Relaxed structures: In6AsSb5

Biaxial strain was applied to In6AsSb5 in the (0001) plane. Positive strain is tensile. Indices refer to the conventional cell of the ordered crystal (P3m1). On the cubic axes of the simpler crystal in which As and Sb aren't told apart, (0001) is of the type {111}. The atoms and the rest of the lattice relaxed, so that the only stress is the imposed one.

In6AsSb5 (P3m1), +1% biaxial strain in the (0001) plane, relaxed in r2SCAN (VASP):
{"group": "P3m1", "cell": {"a": 4.634, "c": 22.307}, "sites": [["As", "1b", "1/3", "2/3", 0.4593], ["In", "1a", 0, 0, 0.0011], ["In", "1a", 0, 0, 0.4919], ["In", "1b", "1/3", "2/3", 0.3403], ["In", "1b", "1/3", "2/3", 0.8315], ["In", "1c", "2/3", "1/3", 0.1707], ["In", "1c", "2/3", "1/3", 0.6618], ["Sb", "1a", 0, 0, 0.1283], ["Sb", "1a", 0, 0, 0.6196], ["Sb", "1b", "1/3", "2/3", 0.9587], ["Sb", "1c", "2/3", "1/3", 0.2978], ["Sb", "1c", "2/3", "1/3", 0.7891]]}

In6AsSb5 (P3m1), +1% biaxial strain in the (0001) plane, relaxed in PBEsol (VASP):
{"group": "P3m1", "cell": {"a": 4.609, "c": 22.194}, "sites": [["As", "1b", "1/3", "2/3", 0.4595], ["In", "1a", 0, 0, 0.0011], ["In", "1a", 0, 0, 0.4918], ["In", "1b", "1/3", "2/3", 0.3403], ["In", "1b", "1/3", "2/3", 0.8315], ["In", "1c", "2/3", "1/3", 0.1708], ["In", "1c", "2/3", "1/3", 0.6619], ["Sb", "1a", 0, 0, 0.1282], ["Sb", "1a", 0, 0, 0.6196], ["Sb", "1b", "1/3", "2/3", 0.9586], ["Sb", "1c", "2/3", "1/3", 0.2977], ["Sb", "1c", "2/3", "1/3", 0.7891]]}

In6AsSb5 (P3m1), +1% biaxial strain in the (0001) plane, relaxed in PBEsol+D3(BJ) (SIESTA):
{"group": "P3m1", "cell": {"a": 4.581, "c": 22.025}, "sites": [["As", "1b", "1/3", "2/3", 0.46], ["In", "1a", 0, 0, 0.001], ["In", "1a", 0, 0, 0.4917], ["In", "1b", "1/3", "2/3", 0.3401], ["In", "1b", "1/3", "2/3", 0.8314], ["In", "1c", "2/3", "1/3", 0.1706], ["In", "1c", "2/3", "1/3", 0.6617], ["Sb", "1a", 0, 0, 0.1283], ["Sb", "1a", 0, 0, 0.6196], ["Sb", "1b", "1/3", "2/3", 0.9587], ["Sb", "1c", "2/3", "1/3", 0.2978], ["Sb", "1c", "2/3", "1/3", 0.7891]]}

In6AsSb5 (P3m1), +2% biaxial strain in the (0001) plane, relaxed in r2SCAN (VASP):
{"group": "P3m1", "cell": {"a": 4.68, "c": 22.182}, "sites": [["As", "1b", "1/3", "2/3", 0.4596], ["In", "1a", 0, 0, 0.0007], ["In", "1a", 0, 0, 0.4915], ["In", "1b", "1/3", "2/3", 0.3398], ["In", "1b", "1/3", "2/3", 0.8311], ["In", "1c", "2/3", "1/3", 0.1703], ["In", "1c", "2/3", "1/3", 0.6614], ["Sb", "1a", 0, 0, 0.1287], ["Sb", "1a", 0, 0, 0.6201], ["Sb", "1b", "1/3", "2/3", 0.9591], ["Sb", "1c", "2/3", "1/3", 0.2982], ["Sb", "1c", "2/3", "1/3", 0.7896]]}

In6AsSb5 (P3m1), +2% biaxial strain in the (0001) plane, relaxed in PBEsol (VASP):
{"group": "P3m1", "cell": {"a": 4.655, "c": 22.046}, "sites": [["As", "1b", "1/3", "2/3", 0.4598], ["In", "1a", 0, 0, 0.0006], ["In", "1a", 0, 0, 0.4915], ["In", "1b", "1/3", "2/3", 0.3397], ["In", "1b", "1/3", "2/3", 0.831], ["In", "1c", "2/3", "1/3", 0.1702], ["In", "1c", "2/3", "1/3", 0.6614], ["Sb", "1a", 0, 0, 0.1287], ["Sb", "1a", 0, 0, 0.6202], ["Sb", "1b", "1/3", "2/3", 0.9591], ["Sb", "1c", "2/3", "1/3", 0.2982], ["Sb", "1c", "2/3", "1/3", 0.7896]]}

In6AsSb5 (P3m1), +2% biaxial strain in the (0001) plane, relaxed in PBEsol+D3(BJ) (SIESTA):
{"group": "P3m1", "cell": {"a": 4.627, "c": 21.883}, "sites": [["As", "1b", "1/3", "2/3", 0.4603], ["In", "1a", 0, 0, 0.0005], ["In", "1a", 0, 0, 0.4913], ["In", "1b", "1/3", "2/3", 0.3396], ["In", "1b", "1/3", "2/3", 0.8309], ["In", "1c", "2/3", "1/3", 0.1701], ["In", "1c", "2/3", "1/3", 0.6613], ["Sb", "1a", 0, 0, 0.1288], ["Sb", "1a", 0, 0, 0.6201], ["Sb", "1b", "1/3", "2/3", 0.9592], ["Sb", "1c", "2/3", "1/3", 0.2983], ["Sb", "1c", "2/3", "1/3", 0.7896]]}

In6AsSb5 (P3m1), +3% biaxial strain in the (0001) plane, relaxed in r2SCAN (VASP):
{"group": "P3m1", "cell": {"a": 4.726, "c": 22.068}, "sites": [["As", "1b", "1/3", "2/3", 0.4598], ["In", "1a", 0, 0, 0.0003], ["In", "1a", 0, 0, 0.4913], ["In", "1b", "1/3", "2/3", 0.3394], ["In", "1b", "1/3", "2/3", 0.8307], ["In", "1c", "2/3", "1/3", 0.1699], ["In", "1c", "2/3", "1/3", 0.6611], ["Sb", "1a", 0, 0, 0.1291], ["Sb", "1a", 0, 0, 0.6205], ["Sb", "1b", "1/3", "2/3", 0.9595], ["Sb", "1c", "2/3", "1/3", 0.2985], ["Sb", "1c", "2/3", "1/3", 0.7899]]}

In6AsSb5 (P3m1), +3% biaxial strain in the (0001) plane, relaxed in PBEsol (VASP):
{"group": "P3m1", "cell": {"a": 4.7, "c": 21.924}, "sites": [["As", "1b", "1/3", "2/3", 0.4601], ["In", "1a", 0, 0, 0.0002], ["In", "1a", 0, 0, 0.4911], ["In", "1b", "1/3", "2/3", 0.3393], ["In", "1b", "1/3", "2/3", 0.8306], ["In", "1c", "2/3", "1/3", 0.1698], ["In", "1c", "2/3", "1/3", 0.661], ["Sb", "1a", 0, 0, 0.1291], ["Sb", "1a", 0, 0, 0.6206], ["Sb", "1b", "1/3", "2/3", 0.9596], ["Sb", "1c", "2/3", "1/3", 0.2986], ["Sb", "1c", "2/3", "1/3", 0.7901]]}

In6AsSb5 (P3m1), +3% biaxial strain in the (0001) plane, relaxed in PBEsol+D3(BJ) (SIESTA):
{"group": "P3m1", "cell": {"a": 4.672, "c": 21.747}, "sites": [["As", "1b", "1/3", "2/3", 0.4608], ["In", "1a", 0, 0, 0], ["In", "1a", 0, 0, 0.4909], ["In", "1b", "1/3", "2/3", 0.3392], ["In", "1b", "1/3", "2/3", 0.8304], ["In", "1c", "2/3", "1/3", 0.1696], ["In", "1c", "2/3", "1/3", 0.6608], ["Sb", "1a", 0, 0, 0.1292], ["Sb", "1a", 0, 0, 0.6206], ["Sb", "1b", "1/3", "2/3", 0.9597], ["Sb", "1c", "2/3", "1/3", 0.2987], ["Sb", "1c", "2/3", "1/3", 0.7901]]}

In6AsSb5 (P3m1), +3% biaxial strain in the (0001) plane, other dimensions held, relaxed in r2SCAN (VASP):
{"group": "P3m1", "cell": {"a": 4.726, "c": 22.461}, "sites": [["As", "1b", "1/3", "2/3", 0.459], ["In", "1a", 0, 0, 0.0008], ["In", "1a", 0, 0, 0.4919], ["In", "1b", "1/3", "2/3", 0.3398], ["In", "1b", "1/3", "2/3", 0.8312], ["In", "1c", "2/3", "1/3", 0.1703], ["In", "1c", "2/3", "1/3", 0.6617], ["Sb", "1a", 0, 0, 0.1286], ["Sb", "1a", 0, 0, 0.6201], ["Sb", "1b", "1/3", "2/3", 0.9591], ["Sb", "1c", "2/3", "1/3", 0.298], ["Sb", "1c", "2/3", "1/3", 0.7896]]}

In6AsSb5 (P3m1), +3% biaxial strain in the (0001) plane, other dimensions held, relaxed in PBEsol (VASP):
{"group": "P3m1", "cell": {"a": 4.7, "c": 22.341}, "sites": [["As", "1b", "1/3", "2/3", 0.4592], ["In", "1a", 0, 0, 0.0008], ["In", "1a", 0, 0, 0.4918], ["In", "1b", "1/3", "2/3", 0.3397], ["In", "1b", "1/3", "2/3", 0.8312], ["In", "1c", "2/3", "1/3", 0.1703], ["In", "1c", "2/3", "1/3", 0.6617], ["Sb", "1a", 0, 0, 0.1286], ["Sb", "1a", 0, 0, 0.6202], ["Sb", "1b", "1/3", "2/3", 0.959], ["Sb", "1c", "2/3", "1/3", 0.2979], ["Sb", "1c", "2/3", "1/3", 0.7896]]}

In6AsSb5 (P3m1), +3% biaxial strain in the (0001) plane, other dimensions held, relaxed in PBEsol+D3(BJ) (SIESTA):
{"group": "P3m1", "cell": {"a": 4.672, "c": 22.203}, "sites": [["As", "1b", "1/3", "2/3", 0.4597], ["In", "1a", 0, 0, 0.0007], ["In", "1a", 0, 0, 0.4918], ["In", "1b", "1/3", "2/3", 0.3396], ["In", "1b", "1/3", "2/3", 0.8312], ["In", "1c", "2/3", "1/3", 0.1702], ["In", "1c", "2/3", "1/3", 0.6616], ["Sb", "1a", 0, 0, 0.1286], ["Sb", "1a", 0, 0, 0.6202], ["Sb", "1b", "1/3", "2/3", 0.9591], ["Sb", "1c", "2/3", "1/3", 0.2979], ["Sb", "1c", "2/3", "1/3", 0.7896]]}
